Relaxed structures: Ba2Pd3Ga4Sn

One point defect at a time was put into Ba2Pd3Ga4Sn: Ga vacancy (site 1 of 3); Pd vacancy (5-fold site); H interstitial. The perfect cell has 30 atoms. Its lattice was held, and the atoms relaxed.

Ba2Pd3Ga4Sn (C222), relaxed in r2SCAN:
{"group": "C222", "cell": {"a": 6.365, "b": 6.368, "c": 10.984}, "sites": [["Ba", "4k", 0.25, 0.25, 0.2578], ["Ga", "2c", 0, 0.5, 0.5], ["Ga", "2d", 0, 0, 0.5], ["Ga", "4k", 0.25, 0.25, 0.8566], ["Pd", "2a", 0, 0, 0], ["Pd", "4k", 0.25, 0.25, 0.6168], ["Sn", "2b", 0, 0.5, 0]]}

Ba2Pd3Ga4Sn (C222), relaxed in PBEsol:
{"group": "C222", "cell": {"a": 6.287, "b": 6.291, "c": 10.9}, "sites": [["Ba", "4k", 0.25, 0.25, 0.2582], ["Ga", "2c", 0, 0.5, 0.5], ["Ga", "2d", 0, 0, 0.5], ["Ga", "4k", 0.25, 0.25, 0.8549], ["Pd", "2a", 0, 0, 0], ["Pd", "4k", 0.25, 0.25, 0.6181], ["Sn", "2b", 0, 0.5, 0]]}

A neutral Ga vacancy (site 1 of 3) in Ba2Pd3Ga4Sn (C222), 30-atom cell, relaxed in r2SCAN:
{"group": "C222", "cell": {"a": 6.368, "b": 19.096, "c": 10.984}, "sites": [["Ba", "4k", 0.25, 0.25, 0.7559], ["Ba", "8l", 0.2364, 0.0837, 0.2693], ["Ga", "2c", 0, 0.5, 0.5], ["Ga", "4h", 0, 0.173, 0.5], ["Ga", "4h", 0, 0.3238, 0.5], ["Ga", "4k", 0.25, 0.25, 0.1275], ["Ga", "8l", 0.2366, 0.4229, 0.8485], ["Pd", "2b", 0, 0.5, 0], ["Pd", "4g", 0, 0.1572, 0], ["Pd", "4k", 0.25, 0.25, 0.3672], ["Pd", "8l", 0.2347, 0.4095, 0.61], ["Sn", "2a", 0, 0, 0], ["Sn", "4g", 0, 0.3431, 0]]}

A neutral Ga vacancy (site 1 of 3) in Ba2Pd3Ga4Sn (C222), 30-atom cell, relaxed in PBEsol:
{"group": "C222", "cell": {"a": 6.291, "b": 18.861, "c": 10.9}, "sites": [["Ba", "4k", 0.25, 0.25, 0.7544], ["Ba", "8l", 0.2384, 0.0839, 0.27], ["Ga", "2c", 0, 0.5, 0.5], ["Ga", "4h", 0, 0.1731, 0.5], ["Ga", "4h", 0, 0.3248, 0.5], ["Ga", "4k", 0.25, 0.25, 0.1279], ["Ga", "8l", 0.2393, 0.4227, 0.8457], ["Pd", "2b", 0, 0.5, 0], ["Pd", "4g", 0, 0.1573, 0], ["Pd", "4k", 0.25, 0.25, 0.3659], ["Pd", "8l", 0.24, 0.4109, 0.6098], ["Sn", "2a", 0, 0, 0], ["Sn", "4g", 0, 0.344, 0]]}

A neutral Pd vacancy (5-fold site) in Ba2Pd3Ga4Sn (C222), 30-atom cell, relaxed in r2SCAN:
29
Lattice="4.5025 -4.5025 0 -4.5003 -9.0028 0 0 0 -10.9843" pbc="T T T"
Sn -1.932 -6.61 -10.964
Sn 1.934 -2.394 -10.964
Pd 0.132 -8.789 -10.939
Pd 4.372 -4.717 -10.939
Ga -2.249 -9.003 -9.607
Ga 2.114 -4.556 -9.287
Ga -2.113 -4.447 -9.287
Ba 0.002 -11.254 -8.371
Ba -0.012 -6.835 -8.02
Ba 0.013 -2.169 -8.02
Pd -2.249 -9.003 -7.002
Pd 2.193 -9.065 -6.649
Pd 2.311 -4.441 -6.649
Ga -2.039 -11.136 -5.52
Ga -0.121 -9.228 -5.501
Ga -4.377 -8.779 -5.501
Ga -2.46 -6.871 -5.52
Ga 2.252 -6.753 -5.416
Ga 0.001 -4.502 -5.433
Pd -0.122 -6.856 -4.382
Pd 0.124 -2.147 -4.382
Ba 2.079 -9.118 -2.906
Ba 2.425 -4.388 -2.906
Ba -2.249 -9.003 -2.666
Ga 0.093 -6.553 -1.812
Ga -0.092 -2.451 -1.812
Ga 0.002 -11.254 -1.019
Sn 2.252 -6.753 -0.039
Pd 0.001 -4.502 -0.038

A neutral Pd vacancy (5-fold site) in Ba2Pd3Ga4Sn (C222), 30-atom cell, relaxed in PBEsol:
29
Lattice="4.4482 -4.4482 0 -4.4443 -8.8925 0 0 0 -10.9" pbc="T T T"
Pd 0.14 -8.682 -10.866
Sn -1.903 -6.519 -10.881
Pd 4.31 -4.66 -10.866
Sn 1.905 -2.375 -10.881
Ga -2.221 -8.893 -9.528
Ga 2.093 -4.508 -9.189
Ga -2.09 -4.386 -9.189
Ba 0.003 -11.117 -8.31
Ba -0.022 -6.756 -7.949
Ba 0.025 -2.137 -7.949
Pd -2.221 -8.893 -6.945
Pd 2.175 -8.945 -6.614
Pd 2.276 -4.397 -6.614
Ga 0.111 -13.116 -5.456
Ga -2.008 -11.012 -5.471
Ga -0.105 -9.119 -5.456
Ga -2.434 -6.774 -5.471
Ga 2.225 -6.671 -5.369
Ga 0.001 -4.447 -5.384
Pd -0.125 -6.782 -4.341
Pd 0.128 -2.112 -4.341
Ba 2.064 -9.008 -2.887
Ba 2.387 -4.334 -2.887
Ba -2.221 -8.893 -2.645
Ga 0.1 -6.489 -1.818
Ga -0.097 -2.405 -1.818
Ga 0.003 -11.117 -1.038
Sn 2.225 -6.671 -0.033
Pd 0.001 -4.447 -0.036

A neutral H interstitial in Ba2Pd3Ga4Sn (C222), 30-atom cell, relaxed in r2SCAN:
31
Lattice="4.5025 -4.5025 0 -4.5003 -9.0028 0 0 0 -10.9843" pbc="T T T"
Pd -0.102 -9.049 -10.894
Sn -2.342 -6.781 -10.908
Sn 2.304 -6.689 -10.905
Pd 4.424 -4.548 -10.91
Pd -0.021 -4.417 -10.9
Sn 2.106 -2.288 -10.897
Ga 2.205 -8.98 -9.385
Ga -2.37 -9.034 -9.326
Ga 2.23 -4.497 -9.266
Ba -0.078 -6.761 -8.158
Ba -0.036 -11.224 -8.082
Ba -0.057 -2.274 -7.992
Pd -2.319 -9.002 -6.698
Pd 2.164 -9 -6.742
Pd 2.162 -4.514 -6.649
Ga -2.187 -6.744 -5.536
Ga -2.208 -11.228 -5.398
Ga -0.061 -8.949 -5.429
Ga 2.109 -6.795 -5.444
Ga -0.111 -4.594 -5.417
Ga 4.441 -4.465 -5.424
Pd -0.074 -2.271 -4.258
Pd -0.027 -11.218 -4.097
Pd -0.012 -6.771 -4.02
H -2.757 -6.737 -3.86
Ba -2.284 -9.01 -2.757
Ba 2.177 -4.498 -2.803
Ba 2.196 -8.994 -2.703
Ga -0.047 -2.212 -1.614
Ga -0.109 -11.316 -1.45
Ga -0.025 -6.725 -1.391

A neutral H interstitial in Ba2Pd3Ga4Sn (C222), 30-atom cell, relaxed in PBEsol:
31
Lattice="4.4482 -4.4482 0 -4.4443 -8.8925 0 0 0 -10.9" pbc="T T T"
Pd -0.092 -8.931 -10.817
Sn -2.305 -6.692 -10.827
Sn 2.274 -6.598 -10.824
Pd 4.363 -4.492 -10.827
Pd -0.021 -4.372 -10.819
Sn 2.076 -2.274 -10.816
Ga -2.335 -8.925 -9.251
Ga 2.181 -8.866 -9.299
Ga 2.193 -4.444 -9.166
Ba -0.079 -6.68 -8.084
Ba -0.036 -11.091 -8.027
Ba -0.057 -2.241 -7.924
Pd -2.283 -8.894 -6.675
Pd 2.136 -8.89 -6.712
Pd 2.139 -4.456 -6.599
Ga -2.191 -6.663 -5.501
Ga -2.177 -11.088 -5.356
Ga -0.059 -8.856 -5.387
Ga 2.082 -6.713 -5.394
Ga -0.115 -4.528 -5.376
Ga 4.4 -4.405 -5.381
Pd -0.068 -2.238 -4.213
Pd 0.001 -11.084 -4.047
Pd -0.046 -6.69 -3.993
H -2.701 -6.66 -3.766
Ba 2.149 -4.446 -2.796
Ba -2.247 -8.915 -2.728
Ba 2.167 -8.867 -2.683
Ga -0.047 -2.189 -1.626
Ga -0.099 -11.181 -1.456
Ga -0.027 -6.636 -1.411
